Relaxed structures: NiCu2Sn4

In NiCu2Sn4, one Cu atom in 8 was replaced by Fe or Co. All runs used one cell of 28 atoms, in which the atoms and the lattice relaxed.

Fe substituting for Cu in NiCu2Sn4 (R-3m), 1 in 8, spin-polarized, relaxed in r2SCAN:
{"group": "R3m", "cell": {"a": 8.424, "c": 26.535}, "sites": [["Cu", "3a", 0, 0, 0.0936], ["Cu", "9b", 0.1668, 0.3335, 0.4266], ["Cu", "9b", 0.167, 0.334, 0.2398], ["Fe", "3a", 0, 0, 0.9078], ["Ni", "3a", 0, 0, 0.0004], ["Ni", "9b", 0.0015, 0.5008, 0.9997], ["Sn", "3a", 0, 0, 0.2009], ["Sn", "3a", 0, 0, 0.3745], ["Sn", "3a", 0, 0, 0.6253], ["Sn", "3a", 0, 0, 0.8], ["Sn", "9b", 0.0009, 0.5004, 0.374], ["Sn", "9b", 0.0021, 0.501, 0.6251], ["Sn", "9b", 0.1668, 0.3335, 0.133], ["Sn", "9b", 0.167, 0.3339, 0.5342]]}

Fe substituting for Cu in NiCu2Sn4 (R-3m), 1 in 8, spin-polarized, relaxed in PBEsol:
{"group": "R3m", "cell": {"a": 8.35, "c": 26.344}, "sites": [["Cu", "3a", 0, 0, 0.0943], ["Cu", "9b", 0.1668, 0.3335, 0.4263], ["Cu", "9b", 0.1674, 0.3347, 0.2397], ["Fe", "3a", 0, 0, 0.9064], ["Ni", "3a", 0, 0, 0.0014], ["Ni", "9b", 0.0023, 0.5012, 0.9992], ["Sn", "3a", 0, 0, 0.2015], ["Sn", "3a", 0, 0, 0.3742], ["Sn", "3a", 0, 0, 0.6246], ["Sn", "3a", 0, 0, 0.7997], ["Sn", "9b", 0.0022, 0.5011, 0.3747], ["Sn", "9b", 0.0085, 0.5042, 0.6238], ["Sn", "9b", 0.1682, 0.3363, 0.1333], ["Sn", "9b", 0.1703, 0.3405, 0.5358]]}

Co substituting for Cu in NiCu2Sn4 (R-3m), 1 in 8, relaxed in r2SCAN:
{"group": "R3m", "cell": {"a": 8.384, "c": 26.473}, "sites": [["Co", "3a", 0, 0, 0.0952], ["Cu", "3a", 0, 0, 0.9054], ["Cu", "9b", 0.0005, 0.5003, 0.9069], ["Cu", "9b", 0.0014, 0.5007, 0.0937], ["Ni", "3a", 0, 0, 0.9983], ["Ni", "9b", 0.1676, 0.3353, 0.3341], ["Sn", "3a", 0, 0, 0.2], ["Sn", "3a", 0, 0, 0.3751], ["Sn", "3a", 0, 0, 0.6262], ["Sn", "3a", 0, 0, 0.7988], ["Sn", "9b", 0.0034, 0.5017, 0.1996], ["Sn", "9b", 0.0079, 0.504, 0.7974], ["Sn", "9b", 0.1676, 0.3352, 0.9588], ["Sn", "9b", 0.1722, 0.3444, 0.7098]]}

Co substituting for Cu in NiCu2Sn4 (R-3m), 1 in 8, relaxed in PBEsol:
{"group": "R3m", "cell": {"a": 8.342, "c": 26.326}, "sites": [["Co", "3a", 0, 0, 0.9051], ["Cu", "3a", 0, 0, 0.0946], ["Cu", "9b", 0.167, 0.3341, 0.4263], ["Cu", "9b", 0.1673, 0.3346, 0.2396], ["Ni", "3a", 0, 0, 0.0016], ["Ni", "9b", 0.0019, 0.501, 0.9991], ["Sn", "3a", 0, 0, 0.2015], ["Sn", "3a", 0, 0, 0.3739], ["Sn", "3a", 0, 0, 0.6247], ["Sn", "3a", 0, 0, 0.7998], ["Sn", "9b", 0.0017, 0.5009, 0.3748], ["Sn", "9b", 0.0105, 0.5052, 0.6234], ["Sn", "9b", 0.1685, 0.337, 0.1333], ["Sn", "9b", 0.1706, 0.3412, 0.5363]]}
